Relaxed structures: Y5Ga2Sn

One point defect at a time was put into Y5Ga2Sn: Y vacancy (3-fold site); Sn vacancy. The perfect cell has 32 atoms. Its lattice was held, and the atoms relaxed.

A neutral Y vacancy (3-fold site) in Y5Ga2Sn (Fmmm), 32-atom cell, relaxed in r2SCAN:
31
Lattice="-3.926 3.926 6.9252 3.926 -3.926 6.9252 7.852 7.852 0" pbc="T T T"
Y 2.674 1.235 1.97
Y 5.291 6.596 1.99
Sn 0.024 0.033 3.44
Sn 3.98 3.877 3.509
Y 2.558 6.484 4.792
Y 2.641 -1.285 4.896
Y 5.21 1.284 4.931
Y 6.524 5.2 4.938
Y 5.188 9.114 4.891
Y 1.401 2.629 4.984
Ga 4.87 -1.002 6.9
Y 0.006 0.015 6.895
Ga 2.924 0.944 6.9
Ga -1 2.926 6.87
Ga 1.015 4.941 6.884
Ga 8.877 4.951 6.878
Ga 4.878 6.814 6.88
Ga 2.888 8.804 6.88
Ga 6.963 3.037 6.97
Y 7.626 0.147 7.195
Y 4.073 3.7 7.195
Y 2.634 -1.292 8.875
Y 1.235 2.674 8.896
Y 6.596 5.291 8.915
Y 2.625 6.551 8.873
Y 5.185 9.111 8.872
Sn 0.033 0.024 10.365
Sn 3.877 3.98 10.435
Y 2.629 1.401 11.909
Y 5.2 6.524 11.863
Y 0.015 0.006 13.82

A neutral Y vacancy (3-fold site) in Y5Ga2Sn (Fmmm), 32-atom cell, relaxed in PBEsol (doubtful: it relaxed to a cell whose proportions differ from the given one's by over 8%):
31
Lattice="-3.8798 3.8798 6.8263 3.8798 -3.8798 6.8263 7.7596 7.7596 0" pbc="T T T"
Y 2.644 1.221 1.95
Y 5.246 6.502 1.968
Sn 0.027 0.028 3.396
Sn 3.938 3.837 3.463
Y 2.518 6.398 4.695
Y 2.602 -1.278 4.819
Y 5.124 9.004 4.812
Y 5.156 1.276 4.857
Y 1.39 2.6 4.892
Y 6.452 5.145 4.864
Ga 4.808 -0.986 6.808
Y 0.004 0.019 6.799
Ga 2.894 0.928 6.808
Ga -0.982 2.898 6.759
Ga 1.006 4.886 6.784
Ga 8.776 4.896 6.795
Ga 4.805 6.732 6.771
Ga 2.852 8.685 6.771
Ga 6.878 2.998 6.881
Y 7.533 0.139 7.091
Y 4.019 3.653 7.091
Y 2.607 -1.273 8.777
Y 1.221 2.644 8.776
Y 6.502 5.246 8.794
Y 2.588 6.468 8.76
Y 5.127 9.007 8.752
Sn 0.028 0.027 10.222
Sn 3.837 3.938 10.289
Y 2.6 1.39 11.719
Y 5.145 6.452 11.69
Y 0.019 0.004 13.625

A neutral Sn vacancy in Y5Ga2Sn (Fmmm), 32-atom cell, relaxed in r2SCAN:
{"group": "C222", "cell": {"a": 11.104, "b": 13.85, "c": 11.104}, "sites": [["Ga", "4k", 0.25, 0.25, 0.6174], ["Ga", "4k", 0.25, 0.25, 0.883], ["Ga", "8l", 0.1175, 0.2497, 0.2477], ["Sn", "2a", 0, 0, 0], ["Sn", "2c", 0, 0.5, 0.5], ["Sn", "2d", 0, 0, 0.5], ["Y", "4g", 0, 0.2433, 0], ["Y", "4h", 0, 0.2465, 0.5], ["Y", "8l", 0.0872, 0.3911, 0.7465], ["Y", "8l", 0.0893, 0.1059, 0.7504], ["Y", "8l", 0.2482, 0.3927, 0.4103], ["Y", "8l", 0.2495, 0.1069, 0.0861]]}

A neutral Sn vacancy in Y5Ga2Sn (Fmmm), 32-atom cell, relaxed in PBEsol (doubtful: it relaxed to a cell whose proportions differ from the given one's by over 8%):
{"group": "C222", "cell": {"a": 10.974, "b": 13.653, "c": 10.974}, "sites": [["Ga", "4k", 0.25, 0.25, 0.6199], ["Ga", "4k", 0.25, 0.25, 0.8796], ["Ga", "8l", 0.1202, 0.2496, 0.248], ["Sn", "2a", 0, 0, 0], ["Sn", "2c", 0, 0.5, 0.5], ["Sn", "2d", 0, 0, 0.5], ["Y", "4g", 0, 0.24, 0], ["Y", "4h", 0, 0.249, 0.5], ["Y", "8l", 0.0863, 0.3927, 0.7483], ["Y", "8l", 0.0883, 0.1045, 0.7497], ["Y", "8l", 0.2489, 0.3943, 0.0846], ["Y", "8l", 0.249, 0.3941, 0.4109]]}
